Ti3ZnC2 (P63/mmc)

This crystal was modelled from Ti3GaC2 (P63/mmc) by replacing Ga by Zn.

r2SCAN: meta-GGA DFT (our DFT code), gave the structure
HSE06: hybrid DFT (our DFT code), relaxed for itself

Computing times, on virtual CPUs of a shared AMD EPYC server
Method | k-points | One run
r2SCAN (our DFT code) | 11×11×2 | 43 s on 1 CPU
MS-B86bl (VASP) | 11×11×2 | not given
LAK (VASP) | 11×11×2 | not given
HSE06 (our DFT code) | 10×10×2 | 48 s on 4 CPUs
One run is the wall time to compute the 12-atom cell from scratch, at fixed geometry with those k-points, plus any analysis of its bands, orbitals and charges, which differs between methods.

The formation energy's elemental references include diamond-cubic C. The resistivity is only the part that phonons cause in a perfect, ordered crystal, by the Boltzmann equation with harmonic phonons and no thermal expansion. In tests, half of 74 compounds measured 1.1 to 2 times r2SCAN's value, or 1.2 to 2.1 times PBEsol's, in part from their defects. A quarter measured more, carbides often several times as much, and a few about a third less than was computed. The mean over directions is the inverse of the mean conductivity, and is near a polycrystal's value. HSE06 tends to make a metal's bands too wide and its moments too large, so a GGA is often nearer to measurement.

The crystal is hexagonal (P63/mmc). Its primitive cell in fractional coordinates:
a, b, c = 3.064, 3.064, 18.513 Å; α, β, γ = 90°, 90°, 120°
C 0.3333 0.6667 0.5702
C 0.6667 0.3333 0.4298
C 0.6667 0.3333 0.0702
C 0.3333 0.6667 0.9298
Ti 0 0 0
Ti 0 0 0.5
Ti 0.3333 0.6667 0.1284
Ti 0.6667 0.3333 0.8716
Ti 0.6667 0.3333 0.6284
Ti 0.3333 0.6667 0.3716
Zn 0 0 0.25
Zn 0 0 0.75

At 0 K, r2SCAN finds no imaginary vibration in a supercell of 600 atoms.

Property | r2SCAN | HSE06
Formation energy (eV/atom) | −0.817 | −0.821
Volume per atom (Å³) | 12.55 | 12.51
Resistivity from phonons at 300 K (mean over directions), in μΩ cm | 24.0 | n/a
Bulk modulus (GPa) | n/a | 157

It has no band gap in r2SCAN, and the states at the Fermi level are mainly Ti d. It has none in HSE06 either.

The measured lattice constant a is 3.0937 Å (Li et al., 2019), while r2SCAN gives 3.064 Å. The measured lattice constant c is 18.7206 Å (Li et al., 2019), while r2SCAN gives 18.513 Å.